Computed properties of Sr3CoC3P2N (Pm)

This crystal was modelled from Sr3CoC3N3 (P63/m) by replacing 66.7% of the N by P in an ordered pattern.

The geometry is from HSE06 (our DFT code, 420 eV cutoff) under symmetry constraints. Single-point runs followed with G0W0@PBEsol (VASP).

Computing times, on virtual CPUs of a shared AMD EPYC server
Method | k-points | One run
HSE06 (our DFT code) | 3×3×4 | 2.5 min on 4 CPUs
r2SCAN (our DFT code) | 3×3×4 | 2.4 min on 1 CPU
MGGAC (VASP) | 3×3×4 | not given
r2SCAN+rVV10 (our DFT code) | 3×3×4 | 2.6 min on 4 CPUs
r2SCAN50 (our DFT code) | 2×2×3 | 4.6 min on 4 CPUs
G0W0@PBEsol (VASP) | 2×2×2 | not given
evGW0@PBEsol (VASP) | 1×1×2 | not given
One run is the wall time to compute the 20-atom cell from scratch, at fixed geometry with those k-points, plus any analysis of its bands, orbitals and charges, which differs between methods. Semilocal runs correct the energies, forces and stresses of r2SCAN50 (our DFT code) for a coarse k-mesh, and a single run's time leaves them out.

The G0W0@PBEsol gap is rough, as its basis and k-mesh aren't fully converged. The properties listed below are for a state with no moment on Co. The formation energy's elemental references include diamond-cubic C and orthorhombic P.

Band gap (eV): HSE06 gives 0.79, G0W0@PBEsol gives 1.00
Formation energy (eV/atom): HSE06 gives −0.277
Volume per atom (Å³): HSE06 gives 20.99
Harmonic-mean electron mass (m_e): HSE06 gives 1.821

In HSE06 the gap is indirect. The self-consistent evGW0@PBEsol in the program VASP gives a band gap of 1.25 eV. r2SCAN50 typically makes a semiconductor's gap 2.2 eV too wide. The hybrid r2SCAN50 in our DFT code disagrees on the band gap, giving 2.50 eV. PBEsol in our DFT code disagrees on the band gap, giving 0.39 eV.

Its HSE06 energy of mixing from Sr3CoC3N3 and Sr3CoC3P3 in the P63/m structure is +8 meV/atom.

The crystal is monoclinic (Pm). Its primitive cell in POSCAR format:
Sr3CoC3P2N
1.0
9.1205 -0.2506 0
-4.7785 8.1775 0
0 0 5.7195
C N P Co Sr
6 2 4 2 6
Direct
0.148 0.6782 0.25
0.8321 0.2955 0.75
0.4644 0.167 0.75
0.5386 0.8819 0.25
0.3228 0.4951 0.25
0.7111 0.5352 0.75
0.0009 0.6477 0.25
0.6648 0.0214 0.25
0.9753 0.2365 0.75
0.2572 0.0132 0.75
0.2742 0.2957 0.25
0.7688 0.7366 0.75
0.3446 0.6848 0.25
0.6707 0.3364 0.75
0.3801 0.0561 0.25
0.5944 0.9494 0.75
0.3599 0.409 0.75
0.6893 0.6026 0.25
0.9434 0.3174 0.25
0.0593 0.6405 0.75